Relaxed structures: Nb5V2

Biaxial strain was applied to Nb5V2 in the (001) plane. Positive strain is tensile. The atoms and the rest of the lattice relaxed, so that the only stress is the imposed one.

Nb5V2 (I4/mmm), relaxed in r2SCAN (VASP):
{"group": "I4/mmm", "cell": {"a": 3.225, "c": 22.48}, "sites": [["Nb", "2a", 0, 0, 0], ["Nb", "4e", 0, 0, 0.1505], ["Nb", "4e", 0, 0, 0.4248], ["V", "4e", 0, 0, 0.2806]]}

Nb5V2 (I4/mmm), relaxed in PBEsol (VASP):
{"group": "I4/mmm", "cell": {"a": 3.195, "c": 22.269}, "sites": [["Nb", "2a", 0, 0, 0], ["Nb", "4e", 0, 0, 0.1502], ["Nb", "4e", 0, 0, 0.4249], ["V", "4e", 0, 0, 0.2811]]}

Nb5V2 (I4/mmm), -1.2% biaxial strain in the (001) plane, relaxed in r2SCAN (VASP):
{"group": "I4/mmm", "cell": {"a": 3.186, "c": 22.76}, "sites": [["Nb", "2a", 0, 0, 0], ["Nb", "4e", 0, 0, 0.1506], ["Nb", "4e", 0, 0, 0.4249], ["V", "4e", 0, 0, 0.2805]]}

Nb5V2 (I4/mmm), -1.2% biaxial strain in the (001) plane, relaxed in PBEsol (VASP):
{"group": "I4/mmm", "cell": {"a": 3.157, "c": 22.541}, "sites": [["Nb", "2a", 0, 0, 0], ["Nb", "4e", 0, 0, 0.1504], ["Nb", "4e", 0, 0, 0.425], ["V", "4e", 0, 0, 0.2809]]}

Nb5V2 (I4/mmm), -2.4% biaxial strain in the (001) plane, relaxed in r2SCAN (VASP):
{"group": "I4/mmm", "cell": {"a": 3.148, "c": 23.068}, "sites": [["Nb", "2a", 0, 0, 0], ["Nb", "4e", 0, 0, 0.1508], ["Nb", "4e", 0, 0, 0.425], ["V", "4e", 0, 0, 0.2803]]}

Nb5V2 (I4/mmm), -2.4% biaxial strain in the (001) plane, relaxed in PBEsol (VASP):
{"group": "I4/mmm", "cell": {"a": 3.118, "c": 22.834}, "sites": [["Nb", "2a", 0, 0, 0], ["Nb", "4e", 0, 0, 0.1505], ["Nb", "4e", 0, 0, 0.425], ["V", "4e", 0, 0, 0.2808]]}

Nb5V2 (I4/mmm), -3.6% biaxial strain in the (001) plane, relaxed in r2SCAN (VASP):
{"group": "I4/mmm", "cell": {"a": 3.109, "c": 23.403}, "sites": [["Nb", "2a", 0, 0, 0], ["Nb", "4e", 0, 0, 0.151], ["Nb", "4e", 0, 0, 0.4251], ["V", "4e", 0, 0, 0.2801]]}

Nb5V2 (I4/mmm), -3.6% biaxial strain in the (001) plane, relaxed in PBEsol (VASP):
{"group": "I4/mmm", "cell": {"a": 3.08, "c": 23.148}, "sites": [["Nb", "2a", 0, 0, 0], ["Nb", "4e", 0, 0, 0.1507], ["Nb", "4e", 0, 0, 0.4251], ["V", "4e", 0, 0, 0.2805]]}

Nb5V2 (I4/mmm), -3.6% biaxial strain in the (001) plane, other dimensions held, relaxed in r2SCAN (VASP):
{"group": "I4/mmm", "cell": {"a": 3.109, "c": 22.479}, "sites": [["Nb", "2a", 0, 0, 0], ["Nb", "4e", 0, 0, 0.1506], ["Nb", "4e", 0, 0, 0.4249], ["V", "4e", 0, 0, 0.2807]]}

Nb5V2 (I4/mmm), -3.6% biaxial strain in the (001) plane, other dimensions held, relaxed in PBEsol (VASP):
{"group": "I4/mmm", "cell": {"a": 3.08, "c": 22.269}, "sites": [["Nb", "2a", 0, 0, 0], ["Nb", "4e", 0, 0, 0.1504], ["Nb", "4e", 0, 0, 0.425], ["V", "4e", 0, 0, 0.281]]}
